Relaxed structures: Pt5InP

In Pt5InP, one P atom in 4 was replaced by Ga or Ge. All runs used one cell of 28 atoms, in which the atoms and the lattice relaxed.

Ga substituting for P in Pt5InP (P4/mmm), 1 in 4, relaxed in PBE (VASP):
{"group": "I4/mmm", "cell": {"a": 8.005, "c": 14.226}, "sites": [["Ga", "2a", 0, 0, 0], ["In", "8f", 0.25, 0.25, 0.25], ["P", "2b", 0, 0, 0.5], ["P", "4c", 0, 0.5, 0], ["Pt", "4d", 0, 0.5, 0.25], ["Pt", "4e", 0, 0, 0.2479], ["Pt", "16n", 0, 0.2476, 0.399], ["Pt", "16n", 0, 0.2571, 0.1037]]}

Ge substituting for P in Pt5InP (P4/mmm), 1 in 4, relaxed in PBE (VASP):
{"group": "I4/mmm", "cell": {"a": 8.014, "c": 14.197}, "sites": [["Ge", "2a", 0, 0, 0], ["In", "8f", 0.25, 0.25, 0.25], ["P", "2b", 0, 0, 0.5], ["P", "4c", 0, 0.5, 0], ["Pt", "4d", 0, 0.5, 0.25], ["Pt", "4e", 0, 0, 0.2489], ["Pt", "16n", 0, 0.2482, 0.3989], ["Pt", "16n", 0, 0.2557, 0.1036]]}
